Relaxed structures: Sc3Si5

One point defect at a time was put into Sc3Si5: Si vacancy (3-fold site); Si vacancy (6-fold site); H interstitial. The perfect cell has 32 atoms. Its lattice was held, and the atoms relaxed.

Sc3Si5 (P1), relaxed in r2SCAN+D3(BJ):
32
Lattice="-2.6452 0 6.3338 2.6452 7.9441 0 -7.9355 0 -6.3338" pbc="T T T"
Si -5.297 5.33 -5.23
Si -6.31 1.056 -4.398
Si -3.968 3.972 -3.813
Sc -6.613 3.972 -3.164
Sc -3.889 1.283 -3.095
Sc -4.047 6.661 -3.094
Si -6.607 1.358 -2.064
Si -6.619 6.585 -2.063
Si -1.329 6.585 -2.063
Si -4.988 2.916 -1.23
Si -8.237 5.03 -1.229
Si -2.946 5.03 -1.229
Si -7.936 0 -0.645
Si -2.645 0 -0.645
Sc -5.29 0 0.001
Sc 0 0 0.001
Sc -7.857 2.688 0.072
Sc -2.567 2.688 0.072
Sc -5.37 5.256 0.072
Sc -0.079 5.256 0.072
Si -5.285 2.614 1.103
Si 0.006 2.614 1.103
Si -2.652 5.33 1.104
Si -3.665 1.056 1.936
Si -4.269 6.886 1.939
Si 1.021 6.886 1.939
Si -1.323 3.972 2.521
Sc -1.244 1.283 3.239
Sc -3.968 3.972 3.17
Sc -1.402 6.661 3.24
Si -3.962 1.358 4.269
Si -2.342 2.916 5.104

A neutral Si vacancy (3-fold site) in Sc3Si5 (P1), 32-atom cell, relaxed in r2SCAN:
31
Lattice="-2.6633 0 6.3803 2.6633 7.9974 0 -7.9899 0 -6.3803" pbc="T T T"
Si -5.337 5.366 -5.259
Si -6.34 1.074 -4.436
Si -3.944 3.972 -4.048
Sc -6.598 3.968 -3.168
Sc -3.935 1.367 -3.069
Sc -4.056 6.692 -3.122
Si -6.65 1.357 -2.075
Si -6.647 6.625 -2.105
Si -1.305 6.649 -2.12
Si -8.273 5.094 -1.242
Si -2.887 5.111 -1.208
Si -5.179 2.753 -0.978
Si -5.314 7.991 -0.651
Si 0.024 7.987 -0.664
Sc -7.968 7.985 -0.002
Sc -2.631 7.966 -0.009
Sc -7.912 2.728 0.053
Sc -2.588 2.688 0.061
Sc -5.405 5.283 0.06
Sc -0.081 5.279 0.079
Si 0.004 2.632 1.125
Si -2.711 5.335 1.134
Si -4.319 7.019 1.911
Si 0.998 6.975 1.913
Si -3.792 1.163 1.974
Si -1.306 4.008 2.551
Sc -4.007 3.959 3.191
Sc -1.277 1.293 3.268
Sc -1.394 6.728 3.253
Si -3.993 1.364 4.285
Si -2.379 2.913 5.158

A neutral Si vacancy (3-fold site) in Sc3Si5 (P1), 32-atom cell, relaxed in PBEsol:
31
Lattice="-2.6363 0 6.3132 2.6362 7.9224 0 -7.9088 0 -6.3132" pbc="T T T"
Si -5.307 5.333 -5.171
Si -6.219 1.043 -4.417
Si -3.924 3.944 -3.888
Sc -6.55 3.947 -3.12
Sc -4.03 6.657 -3.079
Sc -3.858 1.322 -3.042
Si -1.332 6.543 -2.075
Si -6.601 6.586 -2.087
Si -6.559 1.358 -2.047
Si -2.987 4.944 -1.282
Si -8.221 5.031 -1.231
Si -5.034 2.806 -1.033
Si -7.895 0.012 -0.592
Si 0.016 7.905 -0.636
Sc -7.892 7.918 0.006
Sc -2.607 7.887 -0.01
Sc -7.789 2.721 0.072
Sc -2.512 2.651 0.057
Sc -0.093 5.226 0.083
Sc -5.391 5.251 0.067
Si 0.036 2.613 1.113
Si -2.692 5.264 1.083
Si -3.712 1.115 1.921
Si -4.277 6.937 1.89
Si 0.904 6.98 1.853
Si -1.297 3.971 2.564
Sc -3.96 3.9 3.136
Sc -1.233 1.288 3.234
Sc -1.419 6.651 3.217
Si -3.918 1.341 4.243
Si -2.294 2.929 5.074

A neutral Si vacancy (3-fold site) in Sc3Si5 (P1), 32-atom cell, relaxed in r2SCAN+D3(BJ):
31
Lattice="-2.6452 0 6.3338 2.6452 7.9441 0 -7.9355 0 -6.3338" pbc="T T T"
Si -5.308 5.332 -5.217
Si -6.282 1.06 -4.411
Si -3.922 3.95 -3.994
Sc -3.896 1.354 -3.051
Sc -6.556 3.944 -3.142
Sc -4.037 6.653 -3.097
Si -6.597 1.349 -2.058
Si -6.61 6.583 -2.088
Si -1.304 6.6 -2.102
Si -8.232 5.049 -1.239
Si -2.889 5.058 -1.213
Si -5.123 2.747 -0.978
Si -5.278 7.94 -0.635
Si 0.023 7.933 -0.649
Sc -7.915 7.934 0
Sc -2.614 7.913 -0.008
Sc -7.845 2.711 0.058
Sc -2.558 2.671 0.061
Sc -5.378 5.247 0.061
Sc -0.088 5.243 0.079
Si 0.014 2.617 1.116
Si -2.698 5.298 1.122
Si 0.975 6.941 1.891
Si -4.298 6.976 1.892
Si -3.755 1.147 1.95
Si -1.298 3.981 2.542
Sc -1.258 1.284 3.243
Sc -3.98 3.927 3.162
Sc -1.394 6.681 3.228
Si -3.957 1.353 4.256
Si -2.344 2.906 5.111

A neutral Si vacancy (6-fold site) in Sc3Si5 (P1), 32-atom cell, relaxed in r2SCAN:
31
Lattice="-2.6633 0 6.3803 2.6633 7.9974 0 -7.9899 0 -6.3803" pbc="T T T"
Si -5.304 5.375 -5.2
Si -6.454 1.153 -4.398
Si -3.978 3.99 -3.789
Sc -6.671 3.982 -3.173
Sc -3.936 1.267 -3.115
Sc -4.039 6.726 -3.099
Si -6.704 1.39 -2.056
Si -6.636 6.64 -2.09
Si -1.307 6.569 -2.087
Si -5.049 2.917 -1.228
Si -2.927 5.022 -1.249
Si -8.203 5.145 -1.155
Si 0.004 7.995 -0.729
Si -8.036 0.056 -0.627
Sc 2.638 7.95 0.012
Sc -2.668 7.982 -0.025
Sc -2.643 2.668 0.086
Sc -7.927 2.753 0.113
Sc -5.391 5.293 0.061
Sc -0.037 5.293 0.097
Si 0.006 2.667 0.93
Si -5.361 2.627 1.119
Si -2.653 5.348 1.09
Si -3.765 1.07 1.983
Si -4.255 6.885 1.963
Si 1.012 6.944 1.957
Si -1.323 3.952 2.464
Sc -1.281 1.308 3.229
Sc -3.97 3.952 3.159
Sc -1.403 6.682 3.267
Si -3.928 1.398 4.34

A neutral Si vacancy (6-fold site) in Sc3Si5 (P1), 32-atom cell, relaxed in PBEsol:
31
Lattice="-2.6363 0 6.3132 2.6362 7.9224 0 -7.9088 0 -6.3132" pbc="T T T"
Sc -5.288 7.86 -6.301
Si -5.277 5.322 -5.144
Si -6.338 1.104 -4.381
Si -3.938 3.955 -3.705
Sc -3.869 1.255 -3.076
Sc -6.601 3.936 -3.146
Sc -4.013 6.663 -3.064
Si -1.309 6.516 -2.069
Si -6.575 6.582 -2.08
Si -6.616 1.369 -2.033
Si -2.937 4.95 -1.258
Si -4.957 2.92 -1.243
Si -8.147 5.072 -1.173
Si 0.006 7.918 -0.665
Si -7.943 0.045 -0.561
Sc -2.636 7.909 -0.02
Sc -7.831 2.726 0.1
Sc -2.607 2.652 0.095
Sc -5.358 5.239 0.061
Sc -0.058 5.225 0.081
Si 0.02 2.629 0.898
Si -5.291 2.609 1.109
Si -2.648 5.308 1.083
Si -4.269 6.875 1.906
Si 0.944 6.927 1.891
Si -3.69 1.038 1.956
Si -1.299 3.917 2.456
Sc -3.918 3.914 3.141
Sc -1.25 1.301 3.211
Sc -1.405 6.625 3.237
Si -3.864 1.394 4.318

A neutral Si vacancy (6-fold site) in Sc3Si5 (P1), 32-atom cell, relaxed in r2SCAN+D3(BJ):
31
Lattice="-2.6452 0 6.3338 2.6452 7.9441 0 -7.9355 0 -6.3338" pbc="T T T"
Si -5.277 5.338 -5.16
Si -6.393 1.134 -4.375
Si -3.95 3.965 -3.751
Sc -6.626 3.954 -3.151
Sc -3.9 1.258 -3.091
Sc -4.018 6.682 -3.075
Si -1.305 6.527 -2.072
Si -6.595 6.598 -2.078
Si -6.651 1.379 -2.041
Si -5.002 2.907 -1.226
Si -2.921 4.98 -1.248
Si -8.155 5.105 -1.154
Si 0.004 7.94 -0.708
Si -7.978 0.053 -0.609
Sc -2.649 7.93 -0.023
Sc 2.623 7.894 0.013
Sc -7.869 2.735 0.106
Sc -2.619 2.652 0.088
Sc -0.044 5.249 0.088
Sc -5.363 5.257 0.061
Si 0.012 2.645 0.918
Si -5.318 2.612 1.112
Si -2.644 5.314 1.083
Si -4.242 6.854 1.939
Si 0.987 6.911 1.931
Si -3.727 1.056 1.967
Si -1.311 3.927 2.448
Sc -3.936 3.924 3.144
Sc -1.267 1.304 3.215
Sc -1.401 6.639 3.244
Si -3.893 1.39 4.315

A neutral H interstitial in Sc3Si5 (P1), 32-atom cell, relaxed in r2SCAN:
33
Lattice="-2.6633 0 6.3803 2.6633 7.9974 0 -7.9899 0 -6.3803" pbc="T T T"
Si -5.342 5.376 -5.229
Si -6.349 1.078 -4.428
Si -4.003 3.989 -3.836
Sc -3.905 1.285 -3.124
Sc -6.705 3.978 -3.149
Sc -4.062 6.699 -3.126
Si -6.581 1.296 -2.084
H -8.243 2.953 -2.098
Si -1.324 6.607 -2.081
Si -6.642 6.656 -2.099
Si -2.971 5.06 -1.25
Si -5.049 2.921 -1.229
Si -8.241 5.186 -1.172
Si -7.981 0.019 -0.659
Si -0.005 7.99 -0.658
Sc -7.93 2.728 0.006
Sc -2.655 7.99 0.01
Sc -2.598 2.701 0.065
Sc -5.419 5.304 0.063
Sc -0.062 5.287 0.078
Si -5.331 2.631 1.112
Si 0.005 2.617 1.126
Si -2.684 5.378 1.08
Si 1.021 6.967 1.949
Si -3.692 1.067 1.958
Si -4.289 6.919 1.961
Si -1.353 4.022 2.458
Sc -3.985 3.985 3.188
Sc -1.236 1.356 3.3
Sc -1.398 6.683 3.253
Si -4.005 1.341 4.294
Si -2.467 2.893 5.197
Sc -2.661 0.003 6.377

A neutral H interstitial in Sc3Si5 (P1), 32-atom cell, relaxed in PBEsol:
33
Lattice="-2.6363 0 6.3132 2.6362 7.9224 0 -7.9088 0 -6.3132" pbc="T T T"
Si -5.302 5.325 -5.173
Si -6.237 1.026 -4.414
Si -3.96 3.951 -3.753
Sc -3.848 1.269 -3.087
Sc -6.628 3.948 -3.121
Sc -4.037 6.641 -3.087
Si -6.511 1.298 -2.062
H -8.197 2.966 -2.058
Si -1.328 6.546 -2.057
Si -6.59 6.591 -2.077
Si -2.98 4.977 -1.263
Si -4.95 2.929 -1.247
Si -8.2 5.097 -1.187
Si -7.9 0.014 -0.608
Si -0.003 7.915 -0.609
Sc -7.831 2.702 0.023
Sc -7.906 7.92 -0.002
Sc -2.629 7.916 0.01
Sc -2.55 2.677 0.066
Sc -5.379 5.248 0.065
Sc -0.078 5.231 0.08
Si -5.261 2.607 1.097
Si 0.025 2.588 1.115
Si -2.67 5.325 1.071
Si -3.619 1.029 1.912
Si -4.285 6.885 1.914
Si 0.971 6.93 1.9
Si -1.335 3.98 2.476
Sc -3.944 3.946 3.155
Sc -1.402 6.625 3.222
Sc -1.211 1.328 3.261
Si -3.946 1.329 4.251
Si -2.392 2.9 5.113

A neutral H interstitial in Sc3Si5 (P1), 32-atom cell, relaxed in r2SCAN+D3(BJ):
33
Lattice="-2.6452 0 6.3338 2.6452 7.9441 0 -7.9355 0 -6.3338" pbc="T T T"
Si -5.313 5.34 -5.19
Si -6.291 1.059 -4.405
Si -3.975 3.963 -3.799
Sc -3.871 1.276 -3.1
Sc -6.656 3.955 -3.127
Sc -4.042 6.656 -3.101
Si -6.533 1.292 -2.068
H -8.197 2.946 -2.077
Si -6.603 6.612 -2.084
Si -1.323 6.564 -2.065
Si -4.999 2.912 -1.229
Si -2.964 5.015 -1.249
Si -8.197 5.141 -1.17
Si -7.927 0.018 -0.644
Si -0.004 7.936 -0.644
Sc -10.578 0.002 -0.002
Sc -7.869 2.71 0.013
Sc -2.637 7.937 0.011
Sc -2.571 2.683 0.065
Sc -0.068 5.249 0.077
Sc -5.389 5.267 0.064
Si -5.287 2.614 1.103
Si 0.013 2.599 1.118
Si -2.672 5.34 1.073
Si -3.655 1.051 1.937
Si -4.271 6.881 1.939
Si 1 6.929 1.927
Si -1.342 3.993 2.45
Sc -3.957 3.958 3.166
Sc -1.397 6.639 3.23
Sc -1.222 1.342 3.274
Si -3.97 1.331 4.263
Si -2.435 2.882 5.152
